KLa2NbO6 (R3)

KLa2NbO6 was derived from LiSc2NbO6 (R3) by replacing Li by K, then replacing Sc by La.

Method
Structure relaxed by r2SCAN in the program VASP. Also run on that structure: the hybrid HSE06 (VASP). Relaxed separately: PBEsol (VASP) and the machine-learned potential MACE-MPA-0.

Computing times, on virtual CPUs of a shared Intel Xeon server
Method | k-points | One run
r2SCAN (VASP) | 6×6×6 | 5.2 min on 2 CPUs
PBEsol (VASP) | 6×6×6 | 5.6 min on 1 CPU
TASK (VASP) | 6×6×6 | 11 min on 1 CPU
DD-PBE0 (VASP) | 4×4×4 | 27 min on 16 CPUs
HSE06 (VASP) | 3×3×3 | 5.9 min on 8 CPUs
HSE06+BSE (VASP) | 5×5×5 | 23 min on 16 CPUs
MACE-MPA-0 | n/a | under 1 s on 1 CPU
One run is the wall time to compute the 10-atom cell from scratch, at fixed geometry with those k-points, plus any analysis of its bands, orbitals and charges, which differs between methods. One run of DD-PBE0 (VASP) leaves out the run for its permittivity. Semilocal runs correct the energies, forces and stresses of HSE06 (VASP) for a coarse k-mesh, and a single run's time leaves them out. The time of a method with +BSE in its name includes its semilocal bands and screening, but not the run whose gap it borrows.

Optical values are for the mean permittivity over polarisations, from direct transitions, broadened by 0.1 eV or more, and lack excitons, local fields and phonons. They have a k-mesh of their own (10×10×10), which can leave them a few per cent off. For HSE06 they come from the transitions of r2SCAN, all moved by the difference between the direct gaps, which can jump by a few tenths of an eV where that gap changes its k-point or its bands. The onset of absorption is not the band gap. In tests on known crystals, it was typically 23% too low in PBEsol and 8% too low in r2SCAN, but 9% too high with the hybrid HSE06. In tests on transparent crystals, the index at 589 nm was typically 11% too high in PBEsol and 6% too high in r2SCAN, and 3 or 4% off with the hybrid HSE06. The HSE06 k-mesh is coarse, which can put its gap about 0.05 eV off.

Structure
The crystal is trigonal (R3). Its primitive cell in fractional coordinates:
a, b, c = 6.215, 6.215, 6.215 Å; α, β, γ = 57.94°, 57.94°, 57.94°
K 0.9914 0.9914 0.9914
O 0.5554 0.8045 0.2321
O 0.8045 0.2321 0.5554
O 0.2321 0.5554 0.8045
O 0.4118 0.1123 0.6182
O 0.1123 0.6182 0.4118
O 0.6182 0.4118 0.1123
La 0.7637 0.7637 0.7637
La 0.26 0.26 0.26
Nb 0.4708 0.4708 0.4708

K has 6 O at 2.56 to 2.85 Å; La has 6 O at 2.30 to 2.58 Å; Nb has 6 O at 1.96 to 2.07 Å.

Stability
At 0 K, MACE-MPA-0 finds no imaginary vibration in a supercell of 80 atoms.

Properties
Property | r2SCAN | HSE06 | PBEsol | MACE-MPA-0
Band gap (eV) | 4.26 | 5.39 | 3.80 | n/a
Formation energy (eV/atom) | −3.248 | n/a | −3.041 | −3.080
Volume per atom (Å³) | 16.17 | n/a | 15.92 | 16.83
Onset of strong absorption (10 per μm), in eV | 4.50 | 5.56 | 4.05 | n/a
Reflectance at 589 nm (%) | 12.8 | 11.1 | 14.8 | n/a
Refractive index at 589 nm | 2.11 | 2.00 | 2.25 | n/a

In r2SCAN the gap is nearly direct; the valence edge is mainly O p; the conduction edge is mainly Nb d.